Relaxed structures: NiAuSn6Bi2

In NiAuSn6Bi2, every Ni atom was replaced by Cu, Pd, Ag or Pt. Each began in the structure of NiAuSn6Bi2, and the atoms and the lattice relaxed within its symmetry.

NiAuSn6Bi2 (C2), relaxed in r2SCAN+rVV10:
{"group": "C2", "cell": {"a": 6.487, "b": 11.829, "c": 6.474, "beta": 90.02}, "sites": [["Au", "2b", 0, 0.4926, 0.5], ["Bi", "4c", 0.1907, 0.6397, 0.8354], ["Ni", "2a", 0, 0.0059, 0], ["Sn", "4c", 0.1521, 0.8762, 0.3208], ["Sn", "4c", 0.1632, 0.1333, 0.6769], ["Sn", "4c", 0.18, 0.3917, 0.1476]]}

CuAuSn6Bi2 (C2), relaxed in r2SCAN+rVV10:
{"group": "C2", "cell": {"a": 6.504, "b": 12.037, "c": 6.492, "beta": 90.21}, "sites": [["Au", "2b", 0, 0.5073, 0.5], ["Bi", "4c", 0.1879, 0.3551, 0.1713], ["Cu", "2a", 0, 0.9952, 0], ["Sn", "4c", 0.1577, 0.1282, 0.6754], ["Sn", "4c", 0.1687, 0.8658, 0.3248], ["Sn", "4c", 0.1763, 0.6094, 0.8486]]}

PdAuSn6Bi2 (C2), relaxed in r2SCAN+rVV10:
{"group": "C2", "cell": {"a": 6.552, "b": 11.927, "c": 6.521, "beta": 90.03}, "sites": [["Au", "2b", 0, 0.4948, 0.5], ["Bi", "4c", 0.1797, 0.6434, 0.8303], ["Pd", "2a", 0, 0.0054, 0], ["Sn", "4c", 0.1573, 0.874, 0.3282], ["Sn", "4c", 0.1653, 0.1341, 0.6699], ["Sn", "4c", 0.1707, 0.3886, 0.1536]]}

AgAuSn6Bi2 (C2), unstable to distortion according to a learned potential, relaxed in r2SCAN+rVV10:
{"group": "C2", "cell": {"a": 6.608, "b": 12.08, "c": 6.584, "beta": 90.03}, "sites": [["Ag", "2a", 0, 0.9951, 0], ["Au", "2b", 0, 0.5043, 0.5], ["Bi", "4c", 0.1726, 0.3505, 0.1752], ["Sn", "4c", 0.1632, 0.6124, 0.8407], ["Sn", "4c", 0.1633, 0.1311, 0.6641], ["Sn", "4c", 0.1706, 0.8661, 0.3383]]}

PtAuSn6Bi2 (C2), relaxed in r2SCAN+rVV10:
{"group": "C2", "cell": {"a": 6.553, "b": 11.935, "c": 6.519, "beta": 90.03}, "sites": [["Au", "2b", 0, 0.5051, 0.5], ["Bi", "4c", 0.1789, 0.3561, 0.1692], ["Pt", "2a", 0, 0.9951, 0], ["Sn", "4c", 0.1569, 0.1252, 0.6713], ["Sn", "4c", 0.1644, 0.8666, 0.3307], ["Sn", "4c", 0.1697, 0.6118, 0.8467]]}

PdAuSn6Bi2 (C2), held on the lattice of NiAuSn6Bi2, relaxed in PBEsol:
{"group": "C2", "cell": {"a": 6.485, "b": 11.749, "c": 6.466, "beta": 90.06}, "sites": [["Au", "2b", 0, 0.4963, 0.5], ["Bi", "4c", 0.1756, 0.6424, 0.8294], ["Pd", "2a", 0, 0.0056, 0], ["Sn", "4c", 0.1558, 0.8744, 0.3272], ["Sn", "4c", 0.1624, 0.1347, 0.6712], ["Sn", "4c", 0.1686, 0.3877, 0.1554]]}

PdAuSn6Bi2 (C2), held on the lattice of NiAuSn6Bi2, relaxed in r2SCAN+rVV10:
{"group": "C2", "cell": {"a": 6.487, "b": 11.831, "c": 6.474, "beta": 90.02}, "sites": [["Au", "2b", 0, 0.495, 0.5], ["Bi", "4c", 0.1788, 0.644, 0.8297], ["Pd", "2a", 0, 0.0055, 0], ["Sn", "4c", 0.1569, 0.873, 0.3282], ["Sn", "4c", 0.1645, 0.1348, 0.6695], ["Sn", "4c", 0.1699, 0.3881, 0.154]]}
